Relaxed structures: HgZn3S2Se2

In HgZn3S2Se2, a fraction x of the Zn atoms was replaced by Be. Every composition used one cell of 8 atoms with 3 of these sites, and the atoms and the lattice relaxed.

HgZn3S2Se2 (Cmm2), relaxed in PBEsol (our DFT code):
{"group": "Cmm2", "cell": {"a": 7.925, "b": 7.966, "c": 5.62}, "sites": [["Hg", "2a", 0, 0, 0.9905], ["S", "4e", 0, 0.263, 0.7369], ["Se", "4d", 0.2357, 0.5, 0.2638], ["Zn", "2b", 0, 0.5, 0.9826], ["Zn", "4c", 0.25, 0.25, 0.5128]]}

HgZn3S2Se2 (Cmm2), relaxed in r2SCAN (our DFT code):
{"group": "Cmm2", "cell": {"a": 7.978, "b": 8.021, "c": 5.655}, "sites": [["Hg", "2a", 0, 0, 0.9908], ["S", "4e", 0, 0.2635, 0.7366], ["Se", "4d", 0.2357, 0.5, 0.264], ["Zn", "2b", 0, 0.5, 0.9832], ["Zn", "4c", 0.25, 0.25, 0.5125]]}

HgZn3S2Se2 (Cmm2), relaxed in LDA (VASP):
{"group": "Cmm2", "cell": {"a": 7.853, "b": 7.896, "c": 5.57}, "sites": [["Hg", "2a", 0, 0, 0.9898], ["S", "4e", 0, 0.2636, 0.7364], ["Se", "4d", 0.2353, 0.5, 0.2644], ["Zn", "2b", 0, 0.5, 0.9829], ["Zn", "4c", 0.25, 0.25, 0.5128]]}

HgZn3S2Se2 (Cmm2), relaxed in r2SCAN-L (VASP):
{"group": "Cmm2", "cell": {"a": 8.006, "b": 8.056, "c": 5.677}, "sites": [["Hg", "2a", 0, 0, 0.991], ["S", "4e", 0, 0.2647, 0.7354], ["Se", "4d", 0.2344, 0.5, 0.2652], ["Zn", "2b", 0, 0.5, 0.9819], ["Zn", "4c", 0.25, 0.25, 0.5129]]}

HgZn3S2Se2 (Cmm2), relaxed in HISS (our DFT code):
{"group": "Cmm2", "cell": {"a": 7.966, "b": 7.999, "c": 5.644}, "sites": [["Hg", "2a", 0, 0, 0.9914], ["S", "4e", 0, 0.262, 0.7379], ["Se", "4d", 0.2369, 0.5, 0.2625], ["Zn", "2b", 0, 0.5, 0.9835], ["Zn", "4c", 0.25, 0.25, 0.5122]]}

HgBeZn2S2Se2 (P2), relaxed in PBEsol (our DFT code):
{"group": "P2", "cell": {"a": 5.431, "b": 5.517, "c": 5.52, "beta": 90.68}, "sites": [["Be", "1b", 0, 0.4839, 0.5], ["Hg", "1a", 0, 0.0135, 0], ["S", "2e", 0.248, 0.2764, 0.7219], ["Se", "2e", 0.248, 0.7214, 0.2776], ["Zn", "1c", 0.5, 0.4912, 0], ["Zn", "1d", 0.5, 0.0158, 0.5]]}

HgBeZn2S2Se2 (P2), relaxed in r2SCAN (our DFT code):
{"group": "P2", "cell": {"a": 5.462, "b": 5.558, "c": 5.563, "beta": 90.69}, "sites": [["Be", "1b", 0, 0.4842, 0.5], ["Hg", "1a", 0, 0.0138, 0], ["S", "2e", 0.2485, 0.2763, 0.7213], ["Se", "2e", 0.2481, 0.7216, 0.2767], ["Zn", "1c", 0.5, 0.4914, 0], ["Zn", "1d", 0.5, 0.0147, 0.5]]}

HgBeZn2S2Se2 (P2), relaxed in LDA (VASP):
{"group": "P2", "cell": {"a": 5.39, "b": 5.472, "c": 5.473, "beta": 90.68}, "sites": [["Be", "1b", 0, 0.4842, 0.5], ["Hg", "1a", 0, 0.0139, 0], ["S", "2e", 0.2491, 0.2767, 0.7215], ["Se", "2e", 0.2488, 0.7212, 0.2777], ["Zn", "1c", 0.5, 0.4906, 0], ["Zn", "1d", 0.5, 0.0156, 0.5]]}

HgBeZn2S2Se2 (P2), relaxed in r2SCAN-L (VASP):
{"group": "P2", "cell": {"a": 5.47, "b": 5.588, "c": 5.587, "beta": 90.81}, "sites": [["Be", "1b", 0, 0.4829, 0.5], ["Hg", "1a", 0, 0.015, 0], ["S", "2e", 0.2493, 0.2777, 0.7194], ["Se", "2e", 0.2478, 0.7198, 0.2782], ["Zn", "1c", 0.5, 0.4925, 0], ["Zn", "1d", 0.5, 0.0147, 0.5]]}

HgBeZn2S2Se2 (P2), relaxed in HISS (our DFT code):
{"group": "P2", "cell": {"a": 5.456, "b": 5.536, "c": 5.539, "beta": 90.61}, "sites": [["Be", "1b", 0, 0.4842, 0.5], ["Hg", "1a", 0, 0.0121, 0], ["S", "2e", 0.2464, 0.2756, 0.7227], ["Se", "2e", 0.2471, 0.7226, 0.2764], ["Zn", "1c", 0.5, 0.4918, 0], ["Zn", "1d", 0.5, 0.0153, 0.5]]}

HgBe2ZnS2Se2 (Cmm2), relaxed in PBEsol (our DFT code):
{"group": "Cmm2", "cell": {"a": 7.447, "b": 7.566, "c": 5.481}, "sites": [["Be", "4c", 0.25, 0.25, 0.5123], ["Hg", "2a", 0, 0, 0.9848], ["S", "4e", 0, 0.2629, 0.7113], ["Se", "4d", 0.2383, 0.5, 0.2914], ["Zn", "2b", 0, 0.5, 0.9852]]}

HgBe2ZnS2Se2 (Cmm2), relaxed in r2SCAN (our DFT code):
{"group": "Cmm2", "cell": {"a": 7.497, "b": 7.616, "c": 5.526}, "sites": [["Be", "4c", 0.25, 0.25, 0.5118], ["Hg", "2a", 0, 0, 0.9848], ["S", "4e", 0, 0.2632, 0.7118], ["Se", "4d", 0.2387, 0.5, 0.2908], ["Zn", "2b", 0, 0.5, 0.9864]]}

HgBe2ZnS2Se2 (Cmm2), relaxed in HISS (our DFT code):
{"group": "Cmm2", "cell": {"a": 7.474, "b": 7.583, "c": 5.498}, "sites": [["Be", "4c", 0.25, 0.25, 0.5117], ["Hg", "2a", 0, 0, 0.986], ["S", "4e", 0, 0.2616, 0.7122], ["Se", "4d", 0.2393, 0.5, 0.2902], ["Zn", "2b", 0, 0.5, 0.9858]]}

HgBe3S2Se2 (Cmm2), relaxed in PBEsol (our DFT code):
{"group": "Cmm2", "cell": {"a": 7.39, "b": 7.452, "c": 5.246}, "sites": [["Be", "2b", 0, 0.5, 0.9855], ["Be", "4c", 0.25, 0.25, 0.5137], ["Hg", "2a", 0, 0, 0.9825], ["S", "4e", 0, 0.277, 0.7262], ["Se", "4d", 0.2268, 0.5, 0.2761]]}

HgBe3S2Se2 (Cmm2), relaxed in r2SCAN (our DFT code):
{"group": "Cmm2", "cell": {"a": 7.444, "b": 7.509, "c": 5.285}, "sites": [["Be", "2b", 0, 0.5, 0.9857], ["Be", "4c", 0.25, 0.25, 0.513], ["Hg", "2a", 0, 0, 0.983], ["S", "4e", 0, 0.2767, 0.7268], ["Se", "4d", 0.2274, 0.5, 0.2758]]}

HgBe3S2Se2 (Cmm2), relaxed in r2SCAN-L (VASP):
{"group": "Cmm2", "cell": {"a": 7.451, "b": 7.53, "c": 5.294}, "sites": [["Be", "2b", 0, 0.5, 0.9859], ["Be", "4c", 0.25, 0.25, 0.5134], ["Hg", "2a", 0, 0, 0.981], ["S", "4e", 0, 0.2785, 0.7259], ["Se", "4d", 0.2269, 0.5, 0.2773]]}

HgBe3S2Se2 (Cmm2), relaxed in HISS (our DFT code):
{"group": "Cmm2", "cell": {"a": 7.414, "b": 7.462, "c": 5.258}, "sites": [["Be", "2b", 0, 0.5, 0.9849], ["Be", "4c", 0.25, 0.25, 0.5129], ["Hg", "2a", 0, 0, 0.9849], ["S", "4e", 0, 0.2755, 0.7273], ["Se", "4d", 0.2276, 0.5, 0.2749]]}
